Trigonal Li4Rh2HgPb from first principles

This crystal was built from Li4Rh2ZnPb (R3m; itself made from Li2RhIn by substitution) by replacing Zn by Hg.

Structure relaxed by PBEsol in the program VASP. Relaxed separately: the machine-learned potential MACE-MPA-0.

Computing times, on virtual CPUs of a shared server
Method | k-points | One run
PBEsol (VASP) | 11×11×11 | 3.7 min on 2 CPUs
LAK (VASP) | 11×11×11 | 20 min on 8 CPUs
MACE-MPA-0 | n/a | under 1 s on 1 CPU
One run is the wall time to compute the 8-atom cell from scratch, at fixed geometry with those k-points, plus any analysis of its bands, orbitals and charges, which differs between methods.

The density of states is a broadened average over interpolated bands, and can be 20% or more from the value at the Fermi level itself.

Property | Method and value
Formation energy (eV/atom) | PBEsol gives −0.258, MACE-MPA-0 gives −0.269
Volume per atom (Å³) | PBEsol gives 15.51, MACE-MPA-0 gives 16.30
Bulk modulus (GPa) | MACE-MPA-0 gives 66
Density of states at E_F (states/eV per atom) | PBEsol gives 0.35

It has no band gap in PBEsol, and the states at the Fermi level are mainly Rh d.

At 0 K, MACE-MPA-0 finds no imaginary vibration in a supercell of 64 atoms.

The crystal is trigonal, R3m (No. 160, hexagonal axes), with a = 4.441 Å, c = 21.787 Å. Its sites are Li 3a (0, 0, 0.2463), 3a (0, 0, 0.6233), 3a (0, 0, 0.7542), 3a (0, 0, 0.1263); Hg 3a (0, 0, 0.8756); Rh 3a (0, 0, 0.0014), 3a (0, 0, 0.4983); Pb 3a (0, 0, 0.3745).